Cubic Co4Al3Fe from first principles

This crystal was built from CoFe (Pm-3m) by replacing 75% of the Fe by Al in an ordered pattern.

Structure relaxed by PBE in the program VASP. Relaxed separately: the machine-learned potential PET-OMat-S.

Computing times, on virtual CPUs of a shared server
Method | k-points | One run
PBE (VASP) | 9×9×9 | 2.9 min on 1 CPU
PET-OMat-S | n/a | under 1 s on 1 CPU
One run is the wall time to compute the 8-atom cell from scratch, at fixed geometry with those k-points, plus any analysis of its bands, orbitals and charges, which differs between methods.

The density of states is a broadened average over interpolated bands, and can be 20% or more from the value at the Fermi level itself. Bulk Co4Al3Fe was computed with parallel spins. At its relaxed geometry under PBE, one antiparallel start ends about 40 meV per magnetic atom higher, and no other order was tried.

The crystal is cubic, Im-3m (No. 229), with a = 5.696 Å. Its sites are Al 6b (0, 0, 1/2); Fe 2a (0, 0, 0); Co 8c (1/4, 1/4, 1/4).

Property | PBE | PET-OMat-S
Formation energy (eV/atom) | −0.464 | −0.463
Spin moment per atom (μB) | 0.63 | n/a
Volume per atom (Å³) | 11.55 | 11.55
Bulk modulus (GPa) | 186 | 176
Density of states within 0.4 eV of E_F (states/eV per atom) | 0.48 | n/a
Shear modulus (GPa) | 85 | 100

It has no band gap in PBE, and the states at the Fermi level are mainly Co d. The force field EAM disagrees on the shear modulus, giving 54 GPa.

At 0 K, PET-OMat-S finds no imaginary vibration in a supercell of 64 atoms. Its PBE energy of mixing from CoFe and CoAl in the Pm-3m structure is +7 meV/atom.